Relaxed structures: YbFCl

Hydrostatic pressure was applied to YbFCl. The atoms and the lattice relaxed at each pressure.

YbFCl (P4/nmm), unstable to distortion according to a learned potential, relaxed in HSE06 (VASP) (doubtful: two programs disagree under PBEsol):
{"group": "P4/nmm", "origin": 2, "cell": {"a": 3.768, "c": 6.843}, "sites": [["Cl", "2c", 0.25, 0.25, 0.3506], ["F", "2a", 0.25, 0.75, 0], ["Yb", "2c", 0.25, 0.25, 0.812]]}

YbFCl (P4/nmm), unstable to distortion according to a learned potential, relaxed in PBEsol (VASP) (doubtful: two programs disagree under PBEsol):
{"group": "P4/nmm", "origin": 2, "cell": {"a": 3.726, "c": 6.607}, "sites": [["Cl", "2c", 0.25, 0.25, 0.3551], ["F", "2a", 0.25, 0.75, 0], ["Yb", "2c", 0.25, 0.25, 0.8077]]}

YbFCl (P4/nmm), unstable to distortion according to a learned potential, relaxed in r2SCAN (VASP) (doubtful: two programs disagree under PBEsol):
{"group": "P4/nmm", "origin": 2, "cell": {"a": 3.745, "c": 6.738}, "sites": [["Cl", "2c", 0.25, 0.25, 0.3516], ["F", "2a", 0.25, 0.75, 0], ["Yb", "2c", 0.25, 0.25, 0.8111]]}

YbFCl (P4/nmm), unstable to distortion according to a learned potential, relaxed in WC (ABINIT):
{"group": "P4/nmm", "origin": 2, "cell": {"a": 3.874, "c": 6.804}, "sites": [["Cl", "2c", 0.25, 0.25, 0.3582], ["F", "2a", 0.25, 0.75, 0], ["Yb", "2c", 0.25, 0.25, 0.7882]]}

YbFCl (P4/nmm), unstable to distortion according to a learned potential, relaxed in SCAN (VASP):
{"group": "P4/nmm", "origin": 2, "cell": {"a": 3.724, "c": 6.695}, "sites": [["Cl", "2c", 0.25, 0.25, 0.3522], ["F", "2a", 0.25, 0.75, 0], ["Yb", "2c", 0.25, 0.25, 0.8105]]}

YbFCl (P4/nmm), at 3 GPa, relaxed in HSE06 (VASP) (doubtful: two programs disagree under PBEsol):
{"group": "P4/nmm", "origin": 2, "cell": {"a": 3.743, "c": 6.612}, "sites": [["Cl", "2c", 0.25, 0.25, 0.3556], ["F", "2a", 0.25, 0.75, 0], ["Yb", "2c", 0.25, 0.25, 0.8066]]}

YbFCl (P4/nmm), at 3 GPa, relaxed in PBEsol (VASP) (doubtful: two programs disagree under PBEsol):
{"group": "P4/nmm", "origin": 2, "cell": {"a": 3.691, "c": 6.487}, "sites": [["Cl", "2c", 0.25, 0.25, 0.3572], ["F", "2a", 0.25, 0.75, 0], ["Yb", "2c", 0.25, 0.25, 0.8046]]}

YbFCl (P4/nmm), at 3 GPa, relaxed in r2SCAN (VASP) (doubtful: two programs disagree under PBEsol):
{"group": "P4/nmm", "origin": 2, "cell": {"a": 3.719, "c": 6.569}, "sites": [["Cl", "2c", 0.25, 0.25, 0.3549], ["F", "2a", 0.25, 0.75, 0], ["Yb", "2c", 0.25, 0.25, 0.8071]]}

YbFCl (P4/nmm), at 3 GPa, relaxed in SCAN (VASP):
{"group": "P4/nmm", "origin": 2, "cell": {"a": 3.698, "c": 6.549}, "sites": [["Cl", "2c", 0.25, 0.25, 0.3548], ["F", "2a", 0.25, 0.75, 0], ["Yb", "2c", 0.25, 0.25, 0.8074]]}

YbFCl (P4/nmm), at 6 GPa, relaxed in HSE06 (VASP) (doubtful: two programs disagree under PBEsol):
{"group": "P4/nmm", "origin": 2, "cell": {"a": 3.709, "c": 6.502}, "sites": [["Cl", "2c", 0.25, 0.25, 0.3574], ["F", "2a", 0.25, 0.75, 0], ["Yb", "2c", 0.25, 0.25, 0.8041]]}

YbFCl (P4/nmm), at 6 GPa, relaxed in PBEsol (VASP) (doubtful: two programs disagree under PBEsol):
{"group": "P4/nmm", "origin": 2, "cell": {"a": 3.659, "c": 6.4}, "sites": [["Cl", "2c", 0.25, 0.25, 0.3584], ["F", "2a", 0.25, 0.75, 0], ["Yb", "2c", 0.25, 0.25, 0.8025]]}

YbFCl (P4/nmm), at 6 GPa, relaxed in r2SCAN (VASP) (doubtful: two programs disagree under PBEsol):
{"group": "P4/nmm", "origin": 2, "cell": {"a": 3.688, "c": 6.472}, "sites": [["Cl", "2c", 0.25, 0.25, 0.3566], ["F", "2a", 0.25, 0.75, 0], ["Yb", "2c", 0.25, 0.25, 0.8046]]}

YbFCl (P4/nmm), at 6 GPa, relaxed in SCAN (VASP):
{"group": "P4/nmm", "origin": 2, "cell": {"a": 3.671, "c": 6.447}, "sites": [["Cl", "2c", 0.25, 0.25, 0.3567], ["F", "2a", 0.25, 0.75, 0], ["Yb", "2c", 0.25, 0.25, 0.8049]]}

YbFCl (P4/nmm), at 12 GPa, relaxed in HSE06 (VASP) (doubtful: two programs disagree under PBEsol):
{"group": "P4/nmm", "origin": 2, "cell": {"a": 3.648, "c": 6.361}, "sites": [["Cl", "2c", 0.25, 0.25, 0.3591], ["F", "2a", 0.25, 0.75, 0], ["Yb", "2c", 0.25, 0.25, 0.8007]]}

YbFCl (P4/nmm), at 12 GPa, relaxed in PBEsol (VASP) (doubtful: two programs disagree under PBEsol):
{"group": "P4/nmm", "origin": 2, "cell": {"a": 3.602, "c": 6.282}, "sites": [["Cl", "2c", 0.25, 0.25, 0.3596], ["F", "2a", 0.25, 0.75, 0], ["Yb", "2c", 0.25, 0.25, 0.7996]]}

YbFCl (P4/nmm), at 12 GPa, relaxed in r2SCAN (VASP) (doubtful: two programs disagree under PBEsol):
{"group": "P4/nmm", "origin": 2, "cell": {"a": 3.633, "c": 6.341}, "sites": [["Cl", "2c", 0.25, 0.25, 0.3581], ["F", "2a", 0.25, 0.75, 0], ["Yb", "2c", 0.25, 0.25, 0.8014]]}

YbFCl (P4/nmm), at 12 GPa, relaxed in WC (ABINIT):
{"group": "P4/nmm", "origin": 2, "cell": {"a": 3.702, "c": 6.549}, "sites": [["Cl", "2c", 0.25, 0.25, 0.3589], ["F", "2a", 0.25, 0.75, 0], ["Yb", "2c", 0.25, 0.25, 0.7795]]}

YbFCl (P4/nmm), at 12 GPa, relaxed in SCAN (VASP):
{"group": "P4/nmm", "origin": 2, "cell": {"a": 3.62, "c": 6.314}, "sites": [["Cl", "2c", 0.25, 0.25, 0.3581], ["F", "2a", 0.25, 0.75, 0], ["Yb", "2c", 0.25, 0.25, 0.8015]]}
